Relaxed structures: Sn4Ge2Se3Te3

In Sn4Ge2Se3Te3 at 4 GPa, every Ge atom was replaced by Cd, Hg or Pb. Each began in the structure of Sn4Ge2Se3Te3, and the atoms and the lattice relaxed at 4 GPa within its symmetry.

Sn4Ge2Se3Te3 (P2/m), at 4 GPa, relaxed in PBEsol (VASP):
{"group": "P2/m", "cell": {"a": 7.18, "b": 4.138, "c": 10.242, "beta": 90.0}, "sites": [["Ge", "1c", 0, 0, 0.5], ["Ge", "1h", 0.5, 0.5, 0.5], ["Se", "1e", 0.5, 0.5, 0], ["Se", "2n", 0.1662, 0.5, 0.6517], ["Sn", "2m", 0.3341, 0, 0.8252], ["Sn", "2n", 0.1669, 0.5, 0.175], ["Te", "1a", 0, 0, 0], ["Te", "2m", 0.3329, 0, 0.3503]]}

Sn4Cd2Se3Te3 (P2/m), at 4 GPa, relaxed in r2SCAN (VASP):
{"group": "P2/m", "cell": {"a": 7.347, "b": 4.259, "c": 10.248, "beta": 90.21}, "sites": [["Cd", "1c", 0, 0, 0.5], ["Cd", "1h", 0.5, 0.5, 0.5], ["Se", "1e", 0.5, 0.5, 0], ["Se", "2n", 0.1626, 0.5, 0.3327], ["Sn", "2m", 0.334, 0, 0.1716], ["Sn", "2n", 0.1677, 0.5, 0.8292], ["Te", "1a", 0, 0, 0], ["Te", "2m", 0.3263, 0, 0.6469]]}

Sn4Cd2Se3Te3 (P2/m), at 4 GPa, relaxed in PBEsol (VASP):
{"group": "P2/m", "cell": {"a": 7.292, "b": 4.218, "c": 10.075, "beta": 90.2}, "sites": [["Cd", "1c", 0, 0, 0.5], ["Cd", "1h", 0.5, 0.5, 0.5], ["Se", "1e", 0.5, 0.5, 0], ["Se", "2n", 0.1623, 0.5, 0.335], ["Sn", "2m", 0.3342, 0, 0.1722], ["Sn", "2n", 0.1687, 0.5, 0.8293], ["Te", "1a", 0, 0, 0], ["Te", "2m", 0.3273, 0, 0.6471]]}

Sn4Hg2Se3Te3 (P2/m), at 4 GPa, relaxed in r2SCAN (VASP):
{"group": "P2/m", "cell": {"a": 7.271, "b": 4.227, "c": 10.456, "beta": 91.38}, "sites": [["Hg", "1c", 0, 0, 0.5], ["Hg", "1h", 0.5, 0.5, 0.5], ["Se", "1e", 0.5, 0.5, 0], ["Se", "2n", 0.1688, 0.5, 0.3111], ["Sn", "2m", 0.3367, 0, 0.1707], ["Sn", "2n", 0.1667, 0.5, 0.8294], ["Te", "1a", 0, 0, 0], ["Te", "2m", 0.321, 0, 0.6499]]}

Sn4Hg2Se3Te3 (P2/m), at 4 GPa, relaxed in PBEsol (VASP):
{"group": "P2/m", "cell": {"a": 7.233, "b": 4.187, "c": 10.24, "beta": 90.85}, "sites": [["Hg", "1c", 0, 0, 0.5], ["Hg", "1h", 0.5, 0.5, 0.5], ["Se", "1e", 0.5, 0.5, 0], ["Se", "2n", 0.1649, 0.5, 0.3185], ["Sn", "2m", 0.3352, 0, 0.1723], ["Sn", "2n", 0.1689, 0.5, 0.8296], ["Te", "1a", 0, 0, 0], ["Te", "2m", 0.3242, 0, 0.6501]]}

Sn4Pb2Se3Te3 (P2/m), at 4 GPa, relaxed in r2SCAN (VASP):
{"group": "P2/m", "cell": {"a": 7.481, "b": 4.317, "c": 10.612, "beta": 90.02}, "sites": [["Pb", "1c", 0, 0, 0.5], ["Pb", "1h", 0.5, 0.5, 0.5], ["Se", "1e", 0.5, 0.5, 0], ["Se", "2n", 0.1663, 0.5, 0.6747], ["Sn", "2m", 0.3332, 0, 0.8366], ["Sn", "2n", 0.1665, 0.5, 0.1632], ["Te", "1a", 0, 0, 0], ["Te", "2m", 0.3331, 0, 0.3261]]}

Sn4Pb2Se3Te3 (P2/m), at 4 GPa, relaxed in PBEsol (VASP):
{"group": "P2/m", "cell": {"a": 7.396, "b": 4.268, "c": 10.49, "beta": 90.02}, "sites": [["Pb", "1c", 0, 0, 0.5], ["Pb", "1h", 0.5, 0.5, 0.5], ["Se", "1e", 0.5, 0.5, 0], ["Se", "2n", 0.1662, 0.5, 0.6749], ["Sn", "2m", 0.3331, 0, 0.8366], ["Sn", "2n", 0.1668, 0.5, 0.1631], ["Te", "1a", 0, 0, 0], ["Te", "2m", 0.3332, 0, 0.3262]]}
